Relaxed structures: Hf3O8

Films of Hf3O8 with (010) faces were cut to different thicknesses. Each has the bulk's composition, and bare surfaces. The in-plane lattice was held at the bulk's, and all atoms relaxed.

Hf3O8 (Cmmm), relaxed in PBE (Quantum ESPRESSO):
{"group": "Cmmm", "cell": {"a": 6.706, "b": 11.186, "c": 4.098}, "sites": [["Hf", "2a", 0, 0, 0], ["Hf", "4i", 0, 0.3091, 0], ["O", "2b", 0, 0.5, 0], ["O", "2d", 0, 0, 0.5], ["O", "4j", 0, 0.3005, 0.5], ["O", "8p", 0.1946, 0.1434, 0]]}

The (010) surface of Hf3O8 (Cmmm), 5.6 Å film, relaxed in PBE (Quantum ESPRESSO):
11
Lattice="4.1001 0 0 0 6.7054 0 0 0 17.4478" pbc="T T F"
O 2.05 0 6.213
Hf 0 0 6.736
O 0 1.963 7.177
O 0 4.743 7.177
O 0 0 8.724
Hf 0 3.353 8.724
O 2.05 3.353 8.724
O 0 1.963 10.27
O 0 4.743 10.27
Hf 0 0 10.712
O 2.05 0 11.235

The (010) surface of Hf3O8 (Cmmm), 11.2 Å film, relaxed in PBE (Quantum ESPRESSO):
22
Lattice="4.1001 0 0 0 6.7054 0 0 0 23.0498" pbc="T T F"
O 2.05 0 6.339
Hf 0 0 6.851
O 0 1.986 7.122
O 0 4.719 7.122
Hf 0 3.353 8.621
O 2.05 3.353 8.642
O 0 0 8.82
O 0 2.044 10.304
O 0 4.661 10.304
Hf 0 0 10.938
O 2.05 0 11.085
O 2.05 3.353 11.965
Hf 0 3.353 12.112
O 0 1.309 12.746
O 0 5.397 12.746
O 0 3.353 14.23
Hf 0 0 14.429
O 2.05 0 14.408
O 0 1.367 15.928
O 0 5.339 15.928
Hf 0 3.353 16.199
O 2.05 3.353 16.711

The (010) surface of Hf3O8 (Cmmm), 16.8 Å film, relaxed in PBE (Quantum ESPRESSO):
33
Lattice="4.1001 0 0 0 6.7054 0 0 0 28.6518" pbc="T T F"
O 2.05 0 6.316
Hf 0 0 6.833
O 0 1.984 7.136
O 0 4.721 7.136
Hf 0 3.353 8.638
O 2.05 3.353 8.675
O 0 0 8.8
O 0 2.054 10.319
O 0 4.652 10.319
Hf 0 0 10.907
O 2.05 0 11.071
O 2.05 3.353 12.116
Hf 0 3.353 12.159
O 0 1.314 12.727
O 0 5.391 12.727
Hf 0 0 14.326
O 2.05 0 14.326
O 0 3.353 14.326
O 0 1.314 15.924
O 0 5.391 15.924
Hf 0 3.353 16.493
O 2.05 3.353 16.535
O 2.05 0 17.581
Hf 0 0 17.745
O 0 2.054 18.333
O 0 4.652 18.333
O 0 0 19.852
Hf 0 3.353 20.013
O 2.05 3.353 19.977
O 0 1.984 21.516
O 0 4.721 21.516
Hf 0 0 21.819
O 2.05 0 22.336
